Monoclinic La8Rh3Co2C12 from first principles

The starting structure is that of Dy8Rh5C12 (C2/m), with the Rh on one of its sites replaced by Co, and Dy replaced by La.

VASP relaxed the atoms and the lattice in PBE, with PBE PAW potentials (C, Co, Rh_pv, La), a 520 eV cutoff, Gaussian smearing of 0.1 eV and 7×4×7 k-points along the computed cell's own vectors. The spins are collinear and spin–orbit coupling is left out, so no moment has an orbital part. An atom's moment is the part within a sphere round it, so the atoms' moments needn't add up to the cell's.

Computing times, on virtual CPUs of a shared Intel Xeon server
Method | k-points | Work | Runs | Total CPU time
PBE (VASP) | 7×4×7 | 1 cell of 25 atoms, relaxed | 4 | 22 h
A total includes any relaxation, mostly from another method's geometry, and further runs for band edges, spin states, other properties or references, whose cells and meshes can differ.

The PBE formation energy is against the pure elements, each relaxed by the same method, and has no fitted corrections. In a test on known compounds, such values lay typically 0.05 eV per atom from measured enthalpies, and over 0.18 in one case of ten. It doesn't show whether the crystal is stable against other compounds.

Net spin moment of the 25-atom cell: PBE gives 0.00 μB
Formation energy: PBE gives −0.290 eV/atom
Volume: PBE gives 16.79 Å³ per atom

In PBE the state given has no atom with a moment of 0.1 μB or more, and no gap or one of under 0.1 eV. Its spins started with sizes of 2.5 μB on Co. The crystal was first relaxed from a start with parallel spins, and one other pattern of signs was then tried at that geometry. That ended with much the same moments as the first. An order that wasn't tried may lie lower. The relaxation kept the symmetry of the atoms and their starting spins. Any distortions of under 0.02 Å were then averaged out.

The crystal is monoclinic, C2/m (No. 12), with a = 28.042 Å, b = 3.886 Å, c = 7.704 Å, β = 90.5°. These and the sites are of the conventional cell, and the computed one has 25 atoms.

Element | Site | Position | Spin moment in PBE (μB)
C | 4i | 0.0229, 0, 0.2451 | 0.00
C | 4i | 0.0510, 0, 0.3837 | 0.00
C | 4i | 0.1650, 0, 0.6193 | 0.00
C | 4i | 0.2129, 0, 0.6226 | 0.00
C | 4i | 0.1592, 0, 0.0857 | 0.00
C | 4i | 0.2055, 0, 0.1202 | 0.00
Co | 4i | 0.1058, 0, 0.5178 | 0.00
Rh | 2a | 0, 0, 0 | 0.00
Rh | 4i | 0.1174, 0, 0.8575 | 0.00
La | 4i | 0.2982, 0, 0.1369 | 0.00
La | 4i | 0.3034, 0, 0.6212 | 0.00
La | 4i | 0.5852, 0, 0.1649 | 0.00
La | 4i | 0.4512, 0, 0.3110 | 0.00